Relaxed structures: InGa4As5

Films of InGa4As5 with (100) faces were cut to different thicknesses. Each has the bulk's composition, and bare surfaces. Indices refer to the conventional cell of the ordered crystal (I-4m2). On the cubic axes of the simpler crystal in which Ga and In aren't told apart, (100) is of the type {110}. The in-plane lattice was held at the bulk's, and all atoms relaxed.

InGa4As5 (I-4m2), relaxed in HSE06:
{"group": "I-4m2", "cell": {"a": 4.076, "c": 28.89}, "sites": [["As", "2c", 0, 0.5, 0.25], ["As", "4f", 0, 0.5, 0.0562], ["As", "4f", 0, 0.5, 0.6529], ["Ga", "4e", 0, 0, 0.2015], ["Ga", "4e", 0, 0, 0.3957], ["In", "2a", 0, 0, 0]]}

InGa4As5 (I-4m2), relaxed in r2SCAN+rVV10:
{"group": "I-4m2", "cell": {"a": 4.051, "c": 28.728}, "sites": [["As", "2c", 0, 0.5, 0.25], ["As", "4f", 0, 0.5, 0.0566], ["As", "4f", 0, 0.5, 0.6531], ["Ga", "4e", 0, 0, 0.2015], ["Ga", "4e", 0, 0, 0.3954], ["In", "2a", 0, 0, 0]]}

The (100) surface of InGa4As5 (I-4m2), 4.1 Å film, relaxed in HSE06:
20
Lattice="28.8888 0 0 0 4.0756 0 0 0 15.0306" pbc="T T F"
As 13.082 0 5.979
As 1.728 0 6.269
As 7.419 0 6.334
As 18.999 0 6.273
As 24.835 0 6.414
In 14.224 2.037 7.071
Ga 2.724 2.037 7.209
Ga 8.44 2.037 7.228
Ga 20.003 2.037 7.191
Ga 25.767 2.037 7.418
Ga 11.323 0 7.613
Ga 5.558 0 7.839
Ga 17.169 0 7.821
Ga 22.885 0 7.802
In 28.669 0 7.96
As 10.39 2.037 8.617
As 21.864 2.037 8.696
As 4.555 2.037 8.757
As 16.172 2.037 8.762
As 27.526 2.037 9.051

The (100) surface of InGa4As5 (I-4m2), 4.1 Å film, relaxed in PBEsol:
20
Lattice="28.7409 0 0 0 4.062 0 0 0 15.0306" pbc="T T F"
As 13.003 0 5.98
As 1.726 0 6.267
As 7.396 0 6.328
As 18.914 0 6.269
As 24.71 0 6.386
In 14.137 2.031 7.09
Ga 2.706 2.031 7.227
Ga 8.399 2.031 7.247
Ga 19.902 2.031 7.205
Ga 25.626 2.031 7.408
Ga 11.256 0 7.622
Ga 5.532 0 7.826
Ga 17.076 0 7.804
Ga 22.769 0 7.784
In 28.508 0 7.941
As 10.339 2.031 8.645
As 21.767 2.031 8.702
As 4.543 2.031 8.762
As 16.096 2.031 8.764
As 27.373 2.031 9.051

The (100) surface of InGa4As5 (I-4m2), 4.1 Å film, relaxed in r2SCAN:
20
Lattice="28.8356 0 0 0 4.0662 0 0 0 15.0306" pbc="T T F"
As 13.045 0 5.977
As 1.724 0 6.273
As 18.965 0 6.289
As 7.416 0 6.351
As 24.796 0 6.413
In 14.192 2.033 7.07
Ga 2.715 2.033 7.209
Ga 8.43 2.033 7.24
Ga 19.966 2.033 7.196
Ga 25.721 2.033 7.415
Ga 11.303 0 7.615
Ga 5.549 0 7.834
Ga 17.133 0 7.822
Ga 22.848 0 7.791
In 28.609 0 7.96
As 10.378 2.033 8.618
As 4.547 2.033 8.742
As 21.833 2.033 8.68
As 16.142 2.033 8.758
As 27.463 2.033 9.054

The (100) surface of InGa4As5 (I-4m2), 4.1 Å film, relaxed in r2SCAN+rVV10:
20
Lattice="28.728 0 0 0 4.0507 0 0 0 15.0306" pbc="T T F"
As 13.004 0 5.964
As 1.716 0 6.262
As 7.383 0 6.346
As 18.888 0 6.283
As 24.708 0 6.419
In 14.143 2.025 7.071
Ga 2.703 2.025 7.206
Ga 8.398 2.025 7.238
Ga 19.888 2.025 7.196
Ga 25.629 2.025 7.428
Ga 11.265 0 7.602
Ga 5.523 0 7.835
Ga 17.067 0 7.825
Ga 22.762 0 7.793
In 28.507 0 7.959
As 10.344 2.025 8.612
As 4.524 2.025 8.748
As 21.747 2.025 8.685
As 16.08 2.025 8.769
As 27.368 2.025 9.067

The (100) surface of InGa4As5 (I-4m2), 6.1 Å film, relaxed in HSE06:
30
Lattice="28.8888 0 0 0 4.0756 0 0 0 17.0613" pbc="T T F"
As 1.615 0 6.178
As 12.763 0 6.247
As 7.194 0 6.296
As 18.831 0 6.296
As 24.479 0 6.295
In 14.23 2.037 6.802
Ga 2.793 2.037 6.853
Ga 8.412 2.037 6.891
Ga 20.048 2.037 6.888
Ga 25.698 2.037 6.888
In 0.305 0 8.531
Ga 6.047 0 8.531
Ga 11.707 0 8.531
Ga 17.679 0 8.531
Ga 23.333 0 8.531
As 4.593 2.037 8.531
As 10.246 2.037 8.531
As 16.229 2.037 8.531
As 21.88 2.037 8.531
As 27.522 2.037 8.531
Ga 2.793 2.037 10.208
Ga 8.412 2.037 10.17
Ga 20.048 2.037 10.173
Ga 25.698 2.037 10.174
In 14.23 2.037 10.26
As 7.194 0 10.765
As 12.763 0 10.814
As 18.831 0 10.765
As 24.479 0 10.766
As 1.615 0 10.883

The (100) surface of InGa4As5 (I-4m2), 6.1 Å film, relaxed in PBEsol:
30
Lattice="28.7409 0 0 0 4.062 0 0 0 17.0613" pbc="T T F"
As 1.603 0 6.174
As 12.68 0 6.247
As 7.145 0 6.293
As 18.728 0 6.294
As 24.344 0 6.293
In 14.15 2.031 6.822
Ga 2.773 2.031 6.871
Ga 8.358 2.031 6.908
Ga 19.941 2.031 6.905
Ga 25.559 2.031 6.905
In 0.328 0 8.531
Ga 6.036 0 8.531
Ga 11.662 0 8.531
Ga 17.615 0 8.531
Ga 23.236 0 8.531
As 4.581 2.031 8.531
As 10.2 2.031 8.531
As 16.162 2.031 8.531
As 21.782 2.031 8.531
As 27.391 2.031 8.531
Ga 2.773 2.031 10.191
Ga 8.358 2.031 10.154
In 14.15 2.031 10.239
Ga 19.941 2.031 10.156
Ga 25.559 2.031 10.156
As 7.145 0 10.768
As 12.68 0 10.815
As 18.728 0 10.767
As 24.344 0 10.768
As 1.603 0 10.887

The (100) surface of InGa4As5 (I-4m2), 6.1 Å film, relaxed in r2SCAN:
30
Lattice="28.8356 0 0 0 4.0662 0 0 0 17.0613" pbc="T T F"
As 1.622 0 6.178
As 7.179 0 6.3
As 12.727 0 6.252
As 18.803 0 6.301
As 24.433 0 6.3
In 14.202 2.033 6.801
Ga 2.792 2.033 6.854
Ga 8.391 2.033 6.893
Ga 20.014 2.033 6.89
Ga 25.646 2.033 6.891
In 0.311 0 8.531
Ga 6.037 0 8.531
Ga 11.678 0 8.531
Ga 17.655 0 8.531
Ga 23.291 0 8.531
As 4.585 2.033 8.531
As 10.219 2.033 8.531
As 16.206 2.033 8.531
As 21.841 2.033 8.531
As 27.466 2.033 8.531
Ga 2.792 2.033 10.207
Ga 8.391 2.033 10.169
Ga 20.014 2.033 10.171
Ga 25.646 2.033 10.171
In 14.202 2.033 10.26
As 7.179 0 10.761
As 12.727 0 10.81
As 18.803 0 10.761
As 24.433 0 10.762
As 1.622 0 10.883

The (100) surface of InGa4As5 (I-4m2), 6.1 Å film, relaxed in r2SCAN+rVV10:
30
Lattice="28.728 0 0 0 4.0507 0 0 0 17.0613" pbc="T T F"
As 1.612 0 6.177
As 7.147 0 6.3
As 12.672 0 6.252
As 18.728 0 6.3
As 24.338 0 6.3
In 14.15 2.025 6.806
Ga 2.784 2.025 6.856
Ga 8.361 2.025 6.894
Ga 19.941 2.025 6.892
Ga 25.553 2.025 6.893
In 0.318 0 8.531
Ga 6.019 0 8.531
Ga 11.638 0 8.531
Ga 17.594 0 8.531
Ga 23.209 0 8.531
As 4.57 2.025 8.531
As 10.182 2.025 8.531
As 16.148 2.025 8.531
As 21.761 2.025 8.531
As 27.366 2.025 8.531
Ga 2.784 2.025 10.205
Ga 8.361 2.025 10.167
Ga 19.941 2.025 10.17
Ga 25.553 2.025 10.168
In 14.15 2.025 10.255
As 7.147 0 10.762
As 12.672 0 10.809
As 18.728 0 10.761
As 24.338 0 10.761
As 1.612 0 10.884

The (100) surface of InGa4As5 (I-4m2), 8.1 Å film, relaxed in HSE06:
40
Lattice="28.8888 0 0 0 4.0756 0 0 0 19.0919" pbc="T T F"
As 1.648 4.075 6.168
As 12.728 4.075 6.174
As 18.866 4.075 6.228
As 7.16 4.075 6.323
As 24.5 4.075 6.294
In 14.133 2.037 6.885
Ga 20.015 2.037 6.948
Ga 2.752 2.037 6.973
Ga 8.328 2.037 7.02
Ga 25.65 2.037 7.02
Ga 17.579 4.075 8.339
In 0.194 4.075 8.385
Ga 11.593 4.075 8.365
Ga 23.232 4.075 8.418
As 16.17 2.037 8.492
Ga 5.929 4.075 8.468
As 10.181 2.037 8.588
As 21.818 2.037 8.571
As 27.454 2.037 8.641
As 4.514 2.037 8.652
As 18.958 4.075 10.44
As 7.373 4.075 10.521
As 13.01 4.075 10.451
As 24.625 4.075 10.504
Ga 20.373 2.037 10.624
As 1.726 4.075 10.6
Ga 8.788 2.037 10.674
In 14.638 2.037 10.707
Ga 26.037 2.037 10.727
Ga 3.135 2.037 10.753
Ga 5.571 4.075 12.144
Ga 11.205 4.075 12.072
Ga 17.196 4.075 12.119
Ga 22.772 4.075 12.072
In 28.578 4.075 12.207
As 10.056 2.037 12.798
As 21.604 2.037 12.769
As 4.421 2.037 12.864
As 16.092 2.037 12.924
As 27.172 2.037 12.918

The (100) surface of InGa4As5 (I-4m2), 8.1 Å film, relaxed in PBEsol:
40
Lattice="28.7409 0 0 0 4.062 0 0 0 19.0919" pbc="T T F"
As 1.634 4.062 6.16
As 12.657 4.061 6.182
As 18.764 4.061 6.236
As 7.119 4.061 6.322
As 24.359 4.062 6.301
In 14.056 2.03 6.923
Ga 2.727 2.031 6.985
Ga 8.278 2.03 7.039
Ga 19.905 2.03 6.975
Ga 25.502 2.031 7.041
In 0.203 4.062 8.384
Ga 11.542 4.061 8.371
Ga 17.505 4.061 8.353
Ga 23.118 4.062 8.431
As 16.104 2.03 8.509
Ga 5.906 4.062 8.465
As 4.497 2.031 8.647
As 10.136 2.03 8.592
As 21.711 2.031 8.584
As 27.315 2.031 8.644
As 12.945 4.061 10.447
As 18.868 4.062 10.445
As 7.34 4.061 10.508
As 24.507 4.062 10.5
Ga 20.276 2.031 10.626
As 1.734 4.062 10.583
Ga 3.135 2.031 10.739
Ga 8.748 2.03 10.661
In 14.573 2.03 10.708
Ga 25.913 2.031 10.721
Ga 22.648 0 12.053
Ga 5.535 4.062 12.117
Ga 11.132 4.061 12.051
Ga 17.097 4.061 12.107
In 28.427 4.062 12.169
As 9.989 2.03 12.791
As 21.49 2.031 12.77
As 4.394 2.031 12.856
As 16.004 2.03 12.932
As 27.028 2.031 12.91

The (100) surface of InGa4As5 (I-4m2), 8.1 Å film, relaxed in r2SCAN:
40
Lattice="28.8356 0 0 0 4.0662 0 0 0 19.0919" pbc="T T F"
As 1.654 4.066 6.167
As 12.693 4.066 6.186
As 18.834 4.066 6.241
As 7.148 4.066 6.331
As 24.446 4.066 6.307
In 14.107 2.033 6.889
Ga 2.752 2.033 6.969
Ga 8.313 2.033 7.019
Ga 19.981 2.033 6.953
Ga 25.595 2.033 7.022
In 0.197 4.066 8.384
Ga 11.569 4.066 8.373
Ga 17.554 4.066 8.351
Ga 23.186 4.066 8.429
As 16.149 2.033 8.493
Ga 5.92 4.066 8.47
As 4.508 2.033 8.643
As 10.159 2.033 8.584
As 21.776 2.033 8.572
As 27.397 2.033 8.635
As 18.926 4.066 10.449
As 7.358 4.066 10.52
As 12.979 4.066 10.457
As 24.577 4.066 10.508
Ga 20.337 2.033 10.622
As 1.731 4.066 10.599
Ga 3.137 2.033 10.741
Ga 8.769 2.033 10.663
In 14.615 2.033 10.708
Ga 25.987 2.033 10.719
Ga 5.563 4.066 12.139
Ga 11.177 4.066 12.07
Ga 17.17 4.066 12.123
Ga 22.731 4.066 12.073
In 28.525 4.066 12.203
As 10.029 2.033 12.785
As 21.566 2.033 12.761
As 4.416 2.033 12.851
As 16.071 2.033 12.925
As 27.11 2.033 12.906

The (100) surface of InGa4As5 (I-4m2), 8.1 Å film, relaxed in r2SCAN+rVV10:
40
Lattice="28.728 0 0 0 4.0507 0 0 0 19.0919" pbc="T T F"
As 1.647 4.05 6.173
As 12.634 4.05 6.184
As 18.762 4.05 6.234
As 7.112 4.05 6.335
As 24.358 4.05 6.306
In 14.048 2.025 6.897
Ga 2.743 2.025 6.982
Ga 8.278 2.025 7.027
Ga 19.908 2.025 6.952
Ga 25.504 2.025 7.03
Ga 17.492 4.05 8.344
In 0.204 4.05 8.392
Ga 11.525 4.05 8.373
Ga 23.104 4.05 8.427
As 16.091 2.025 8.491
Ga 5.9 4.05 8.478
As 10.12 2.025 8.591
As 21.697 2.025 8.571
As 27.298 2.025 8.645
As 4.492 2.025 8.656
As 12.934 4.05 10.447
As 18.856 4.05 10.436
As 7.333 4.05 10.521
As 24.484 4.05 10.501
Ga 20.264 2.025 10.614
As 1.727 4.05 10.601
Ga 3.128 2.025 10.748
Ga 8.74 2.025 10.665
In 14.568 2.025 10.7
Ga 25.889 2.025 10.719
Ga 5.544 4.05 12.14
Ga 11.14 4.05 12.062
Ga 17.107 4.05 12.11
Ga 22.642 4.05 12.065
In 28.412 4.05 12.195
As 9.994 2.025 12.785
As 21.476 2.025 12.757
As 4.398 2.025 12.858
As 16.011 2.025 12.919
As 26.998 2.025 12.907
